Relaxed structures: In4Al3P3As4

In In4Al3P3As4, one In atom in 12 (site 3 of 4) was replaced by Zn, Sn or Pb. All runs used one cell of 42 atoms, in which the atoms and the lattice relaxed.

In4Al3P3As4 (Cm), relaxed in r2SCAN:
{"group": "Cm", "cell": {"a": 7.144, "b": 4.124, "c": 23.737, "beta": 95.76}, "sites": [["Al", "2a", 0.1788, 0, 0.5363], ["Al", "2a", 0.2516, 0.5, 0.2549], ["Al", "2a", 0.3887, 0.5, 0.6662], ["As", "2a", 0.0021, 0, 0.0062], ["As", "2a", 0.0662, 0.5, 0.6987], ["As", "2a", 0.2844, 0, 0.8529], ["As", "2a", 0.429, 0, 0.287], ["In", "2a", 0.0391, 0, 0.1174], ["In", "2a", 0.1036, 0.5, 0.8105], ["In", "2a", 0.3213, 0, 0.964], ["In", "2a", 0.4663, 0, 0.3989], ["P", "2a", 0.1455, 0, 0.4365], ["P", "2a", 0.2183, 0.5, 0.1549], ["P", "2a", 0.3552, 0.5, 0.5656]]}

In4Al3P3As4 (Cm), relaxed in PBEsol:
{"group": "Cm", "cell": {"a": 7.126, "b": 4.113, "c": 23.645, "beta": 95.76}, "sites": [["Al", "2a", 0.1788, 0, 0.5364], ["Al", "2a", 0.2517, 0.5, 0.255], ["Al", "2a", 0.3886, 0.5, 0.6661], ["As", "2a", 0.0021, 0, 0.0063], ["As", "2a", 0.0661, 0.5, 0.6987], ["As", "2a", 0.2844, 0, 0.8529], ["As", "2a", 0.4291, 0, 0.2872], ["In", "2a", 0.0391, 0, 0.1175], ["In", "2a", 0.1036, 0.5, 0.8105], ["In", "2a", 0.3213, 0, 0.964], ["In", "2a", 0.4663, 0, 0.3991], ["P", "2a", 0.1454, 0, 0.4363], ["P", "2a", 0.2183, 0.5, 0.1548], ["P", "2a", 0.3551, 0.5, 0.5652]]}

In4Al3P3As4 (Cm), relaxed in HISS:
{"group": "Cm", "cell": {"a": 7.107, "b": 4.103, "c": 23.589, "beta": 95.76}, "sites": [["Al", "2a", 0.1787, 0, 0.5362], ["Al", "2a", 0.2515, 0.5, 0.2546], ["Al", "2a", 0.3888, 0.5, 0.6665], ["As", "2a", 0.002, 0, 0.006], ["As", "2a", 0.0664, 0.5, 0.6993], ["As", "2a", 0.2844, 0, 0.8531], ["As", "2a", 0.4291, 0, 0.2871], ["In", "2a", 0.0391, 0, 0.1172], ["In", "2a", 0.1038, 0.5, 0.811], ["In", "2a", 0.3213, 0, 0.9641], ["In", "2a", 0.4663, 0, 0.3989], ["P", "2a", 0.1453, 0, 0.4361], ["P", "2a", 0.2181, 0.5, 0.1543], ["P", "2a", 0.3552, 0.5, 0.5656]]}

In4Al3P3As4 (started in Cm), relaxed in HSE06:
{"group": "R3m", "cell": {"a": 4.125, "c": 70.818}, "sites": [["Al", "3a", 0, 0, 0.1113], ["Al", "3a", 0, 0, 0.2484], ["Al", "3a", 0, 0, 0.8212], ["As", "3a", 0, 0, 0.4337], ["As", "3a", 0, 0, 0.5709], ["As", "3a", 0, 0, 0.7157], ["As", "3a", 0, 0, 0.9979], ["In", "3a", 0, 0, 0.3965], ["In", "3a", 0, 0, 0.5336], ["In", "3a", 0, 0, 0.6786], ["In", "3a", 0, 0, 0.9608], ["P", "3a", 0, 0, 0.1448], ["P", "3a", 0, 0, 0.2817], ["P", "3a", 0, 0, 0.8545]]}

Zn substituting for In (site 3 of 4) in In4Al3P3As4 (Cm), 1 in 12, relaxed in r2SCAN:
42
Lattice="6.149 -3.5501 0.0011 6.1487 3.5496 0.0006 -2.0465 1.1816 23.6112" pbc="T T T"
As 0.001 0.002 0.182
As 4.098 -0.002 0.182
As 8.197 0 0.183
In 0.002 0.001 2.832
In 4.099 -0.002 2.833
In 8.197 0.001 2.834
P 2.053 1.185 3.708
P 6.145 1.185 3.708
P 10.248 1.179 3.709
Al 10.248 1.144 6.095
Al 2.083 1.202 6.094
Al 6.116 1.202 6.094
As 2.05 -1.184 6.804
As 6.149 -1.184 6.804
As 4.099 2.366 6.935
Zn 4.101 2.365 9.435
In 2.051 -1.184 9.455
In 6.15 -1.184 9.456
P 8.305 -0.062 10.244
P 4.1 0.121 10.244
P 6.044 3.488 10.244
Al 4.102 0.011 12.587
Al 8.212 -0.008 12.588
Al 6.141 3.542 12.587
P 4.102 -2.36 13.314
P 2.045 1.177 13.314
P 6.159 1.177 13.314
Al 4.102 -2.364 15.673
Al 2.048 1.18 15.672
Al 6.155 1.18 15.673
As 2.052 -1.185 16.47
As 6.151 -1.185 16.471
As 4.101 2.365 16.46
In 6.153 -1.185 19.091
In 4.101 2.365 19.082
In 8.201 2.364 19.091
As 4.102 0 20.14
As 8.203 -0.003 20.144
As 6.15 3.547 20.14
In 4.102 -0.001 22.757
In 8.202 -0.002 22.762
In 6.151 3.547 22.757

Zn substituting for In (site 3 of 4) in In4Al3P3As4 (Cm), 1 in 12, relaxed in PBEsol:
42
Lattice="6.1309 -3.5397 0.0012 6.1304 3.5388 0.0006 -2.0402 1.1779 23.5258" pbc="T T T"
As 0.002 0.002 0.185
As 4.086 -0.003 0.186
As 8.173 0 0.187
In 0.001 0.001 2.825
In 4.087 -0.002 2.825
In 8.172 0.001 2.826
P 2.047 1.182 3.694
P 6.127 1.181 3.694
P 10.217 1.175 3.695
Al 10.218 1.138 6.076
Al 2.079 1.2 6.075
Al 6.096 1.199 6.075
As 2.044 -1.18 6.785
As 6.131 -1.18 6.786
As 4.087 2.359 6.928
In 2.045 -1.181 9.428
In 6.132 -1.181 9.429
Zn 4.089 2.358 9.41
P 8.286 -0.065 10.198
P 4.088 0.127 10.198
P 6.021 3.474 10.198
Al 4.09 0.009 12.54
Al 8.187 -0.008 12.541
Al 6.124 3.532 12.54
P 4.09 -2.353 13.255
P 2.039 1.173 13.254
P 6.141 1.173 13.255
Al 4.09 -2.357 15.612
Al 2.042 1.176 15.611
Al 6.137 1.176 15.612
As 2.046 -1.181 16.41
As 6.133 -1.181 16.41
As 4.089 2.358 16.397
In 6.135 -1.182 19.021
In 4.089 2.358 19.01
In 8.178 2.356 19.021
As 4.091 0 20.068
As 8.18 -0.004 20.073
As 6.132 3.535 20.068
In 4.09 -0.001 22.675
In 8.178 -0.003 22.682
In 6.133 3.536 22.675

Zn substituting for In (site 3 of 4) in In4Al3P3As4 (Cm), 1 in 12, relaxed in HSE06:
42
Lattice="6.1592 -3.556 0.0015 6.158 3.554 0.0007 -2.0489 1.1829 23.5745" pbc="T T T"
As 0 0.002 0.178
As 4.105 -0.002 0.178
As 8.21 0 0.179
In -0.002 0.002 2.828
In 4.103 0 2.829
In 8.208 0.001 2.83
P 2.053 1.188 3.692
P 6.153 1.187 3.693
P 10.262 1.182 3.693
Al 10.262 1.15 6.08
Al 2.081 1.203 6.078
Al 6.125 1.203 6.079
As 2.048 -1.183 6.793
As 6.154 -1.183 6.793
As 4.1 2.373 6.907
In 2.066 -1.19 9.446
In 6.169 -1.195 9.446
Zn 4.124 2.359 9.423
P 8.3 -0.052 10.23
P 4.101 0.109 10.23
P 6.06 3.504 10.23
Al 4.111 0.005 12.572
Al 8.226 -0.01 12.575
Al 6.155 3.547 12.572
P 4.112 -2.367 13.293
P 2.053 1.178 13.292
P 6.171 1.177 13.291
Al 4.112 -2.371 15.652
Al 2.056 1.18 15.651
Al 6.167 1.179 15.651
As 2.059 -1.189 16.447
As 6.165 -1.19 16.448
As 4.112 2.366 16.439
In 6.161 -1.187 19.07
In 4.107 2.369 19.062
In 8.213 2.367 19.07
As 4.116 -0.005 20.108
As 8.223 -0.008 20.111
As 6.167 3.547 20.108
In -0.004 0.002 22.725
In 4.102 0.002 22.726
In 8.208 0 22.731

Sn substituting for In (site 3 of 4) in In4Al3P3As4 (Cm), 1 in 12, relaxed in r2SCAN:
42
Lattice="6.2025 -3.581 -0.0035 6.2035 3.5828 -0.0018 -2.0776 1.1995 23.6629" pbc="T T T"
As 4.138 0.001 0.139
As 8.276 -0.002 0.135
As 6.205 3.58 0.139
In -0.001 0.001 2.766
In 4.134 0.001 2.764
In 8.269 0.002 2.76
P 2.067 1.196 3.657
P 6.202 1.195 3.655
P 10.336 1.195 3.653
Al 4.139 -2.374 6.005
Al 2.058 1.184 6.007
Al 6.22 1.185 6.005
As 4.14 2.386 6.735
As 2.071 -1.196 6.787
As 6.207 -1.195 6.785
In 6.198 -1.19 9.424
Sn 4.127 2.394 9.441
In 8.266 2.391 9.424
P 0.015 0.014 10.347
P 4.13 -0.02 10.346
P 8.242 0.018 10.351
Al -0.009 0.004 12.726
Al 4.127 0.006 12.724
Al 8.261 0.007 12.726
P 2.06 1.2 13.389
P 6.192 1.201 13.39
P 10.329 1.199 13.386
Al 2.061 1.2 15.775
Al 6.193 1.201 15.774
Al 10.33 1.199 15.771
As 2.059 -1.188 16.53
As 6.194 -1.189 16.529
As 4.128 2.393 16.535
In 2.056 -1.186 19.181
In 6.191 -1.187 19.18
In 4.125 2.395 19.186
As -0.01 0.007 20.181
As 4.124 0.006 20.179
As 8.258 0.008 20.171
In -0.007 0.005 22.808
In 4.128 0.004 22.806
In 8.264 0.005 22.797

Sn substituting for In (site 3 of 4) in In4Al3P3As4 (Cm), 1 in 12, relaxed in PBEsol:
42
Lattice="6.1889 -3.5732 0.0004 6.1912 3.5771 0.0002 -2.0618 1.1904 23.5364" pbc="T T T"
As 4.127 0.002 0.142
As 8.255 0.002 0.141
As 6.19 3.576 0.142
In 0.002 0.001 2.758
In 4.127 -0.001 2.758
In 8.252 0.004 2.757
P 2.067 1.196 3.636
P 6.187 1.196 3.638
P 10.316 1.191 3.636
Al 4.128 -2.366 5.984
Al 2.051 1.183 5.984
Al 6.206 1.185 5.986
As 4.127 2.385 6.712
As 2.065 -1.192 6.752
As 6.191 -1.191 6.753
In 2.065 -1.192 9.378
In 6.192 -1.191 9.378
Sn 4.13 2.383 9.396
P 0.018 0.01 10.29
P 4.127 -0.02 10.29
P 8.239 0.011 10.29
Al 4.128 0.004 12.668
Al 8.258 0 12.668
Al 6.189 3.575 12.668
P 2.065 1.193 13.305
P 6.19 1.194 13.306
P 10.317 1.194 13.305
Al 2.066 1.192 15.688
Al 6.19 1.194 15.688
Al 10.318 1.193 15.688
As 2.064 -1.191 16.44
As 6.19 -1.191 16.44
As 4.129 2.384 16.444
In 2.061 -1.189 19.079
In 6.188 -1.189 19.079
In 4.127 2.385 19.083
As -0.001 0.002 20.072
As 4.124 0.001 20.072
As 8.25 0.005 20.068
In 0.002 -0.001 22.689
In 4.128 0 22.689
In 8.256 0.001 22.684

Sn substituting for In (site 3 of 4) in In4Al3P3As4 (Cm), 1 in 12, relaxed in HSE06:
42
Lattice="6.209 -3.5848 0.0038 6.2046 3.5771 0.0019 -2.0589 1.1887 23.5794" pbc="T T T"
As -0.001 0.001 0.14
As 4.137 -0.002 0.142
As 8.275 -0.005 0.144
In 0.004 0.001 2.767
In 4.139 -0.007 2.769
In 8.274 -0.004 2.771
P 2.074 1.194 3.656
P 6.204 1.191 3.658
P 10.346 1.181 3.659
Al 4.142 -2.373 6.008
Al 2.055 1.182 6.006
Al 6.225 1.179 6.009
As 2.073 -1.197 6.774
As 6.211 -1.2 6.776
As 4.14 2.383 6.766
In 2.075 -1.198 9.404
In 6.213 -1.2 9.406
Sn 4.142 2.382 9.435
P 0.011 -0.002 10.306
P 4.145 -0.011 10.308
P 8.279 -0.007 10.31
Al 4.144 0.001 12.695
Al 8.289 -0.013 12.697
Al 6.205 3.57 12.695
P 4.148 -2.391 13.325
P 2.074 1.186 13.323
P 6.218 1.183 13.325
Al 4.144 -2.391 15.706
Al 2.072 1.189 15.704
Al 6.212 1.186 15.705
As 2.075 -1.198 16.462
As 6.213 -1.201 16.464
As 4.142 2.381 16.459
In 2.078 -1.2 19.108
In 6.216 -1.202 19.11
In 4.145 2.38 19.107
As 0.009 -0.005 20.1
As 4.147 -0.008 20.102
As 8.285 -0.011 20.104
In 0.009 -0.005 22.726
In 4.147 -0.008 22.728
In 8.285 -0.011 22.73

Pb substituting for In (site 3 of 4) in In4Al3P3As4 (Cm), 1 in 12, spin-polarized, relaxed in r2SCAN:
42
Lattice="6.2048 -3.5823 -0.0001 6.2049 3.5825 0 -2.0684 1.1942 23.753" pbc="T T T"
As 4.138 0.006 0.127
As 8.278 -0.003 0.126
As 6.2 3.579 0.127
In 4.136 0.01 2.753
In 8.281 -0.004 2.753
In 6.196 3.578 2.753
P 4.136 -2.374 3.637
P 2.056 1.188 3.637
P 6.217 1.187 3.638
Al 4.137 -2.365 5.994
Al 2.048 1.182 5.994
Al 6.225 1.182 5.994
As 4.137 2.388 6.61
As 2.069 -1.194 6.811
As 6.205 -1.194 6.811
Pb 4.137 2.388 9.434
In 2.069 -1.195 9.473
In 6.206 -1.194 9.473
P 4.137 -0.101 10.437
P 0.088 0.05 10.437
P 8.186 0.05 10.438
Al 0.014 0.008 12.795
Al 4.136 -0.016 12.795
Al 8.259 0.008 12.796
P 2.079 1.201 13.48
P 6.194 1.201 13.481
P 10.341 1.182 13.48
Al 2.074 1.197 15.862
Al 6.199 1.197 15.862
Al 10.341 1.188 15.862
As 2.068 -1.193 16.618
As 6.204 -1.194 16.618
As 4.137 2.388 16.635
In 2.067 -1.19 19.264
In 6.201 -1.195 19.264
In 4.138 2.387 19.277
As 0.002 0.002 20.267
As 4.136 -0.002 20.267
As 8.27 0.002 20.253
In 0.001 0.001 22.894
In 4.137 -0.001 22.894
In 8.272 0.001 22.875

Pb substituting for In (site 3 of 4) in In4Al3P3As4 (Cm), 1 in 12, spin-polarized, relaxed in PBEsol:
42
Lattice="6.1946 -3.5765 0.0002 6.1949 3.577 0.0001 -2.0643 1.1918 23.6222" pbc="T T T"
As 4.131 0.005 0.131
As 8.263 -0.002 0.13
As 6.192 3.574 0.131
In 4.13 0.007 2.748
In 8.265 -0.003 2.747
In 6.189 3.574 2.748
P 4.129 -2.375 3.623
P 2.057 1.189 3.623
P 6.202 1.188 3.623
Al 4.13 -2.359 5.975
Al 2.043 1.179 5.975
Al 6.217 1.18 5.976
As 4.13 2.385 6.611
As 2.065 -1.192 6.776
As 6.195 -1.192 6.776
In 6.197 -1.192 9.418
Pb 4.131 2.384 9.398
In 8.261 2.383 9.418
P 4.131 -0.097 10.365
P 0.085 0.048 10.365
P 8.177 0.048 10.367
Al 0.012 0.007 12.728
Al 4.13 -0.014 12.728
Al 8.248 0.007 12.729
P 2.075 1.197 13.386
P 6.186 1.198 13.387
P 10.325 1.182 13.386
Al 2.071 1.195 15.766
Al 6.19 1.195 15.766
Al 10.325 1.187 15.766
As 2.065 -1.192 16.516
As 6.194 -1.193 16.517
As 4.131 2.384 16.534
In 2.065 -1.189 19.155
In 6.192 -1.193 19.155
In 4.132 2.384 19.169
As 8.256 0.002 20.142
As 0.003 0.002 20.152
As 4.129 -0.003 20.152
In 0.002 0 22.77
In 4.131 -0.002 22.77
In 8.26 0 22.756

Pb substituting for In (site 3 of 4) in In4Al3P3As4 (Cm), 1 in 12, spin-polarized, relaxed in HSE06:
42
Lattice="6.2041 -3.582 -0.0003 6.2036 3.581 -0.0001 -2.0688 1.1944 23.7402" pbc="T T T"
As 4.137 0.006 0.126
As 8.276 -0.003 0.126
As 6.199 3.576 0.126
In 4.137 0.01 2.755
In 8.281 -0.006 2.754
In 6.195 3.575 2.755
P 4.137 -2.373 3.63
P 2.056 1.186 3.63
P 6.218 1.185 3.631
Al 4.137 -2.367 5.988
Al 2.05 1.182 5.988
Al 6.224 1.182 5.989
As 4.137 2.387 6.617
As 2.069 -1.194 6.809
As 6.205 -1.195 6.808
Pb 4.133 2.389 9.438
In 2.067 -1.192 9.471
In 6.201 -1.194 9.471
P 4.136 -0.099 10.43
P 0.086 0.05 10.43
P 8.182 0.051 10.429
Al 0.014 0.009 12.789
Al 4.135 -0.017 12.789
Al 8.255 0.009 12.788
P 2.078 1.201 13.471
P 6.192 1.2 13.471
P 10.339 1.18 13.47
Al 2.073 1.198 15.849
Al 6.197 1.197 15.85
Al 10.339 1.187 15.849
As 2.067 -1.193 16.611
As 6.203 -1.194 16.611
As 4.136 2.387 16.629
In 2.067 -1.19 19.254
In 6.2 -1.196 19.254
In 4.138 2.386 19.268
As 8.269 0.001 20.242
As 0.002 0.002 20.256
As 4.135 -0.003 20.256
In 0.001 0.001 22.883
In 4.135 -0.002 22.883
In 8.27 0.001 22.863
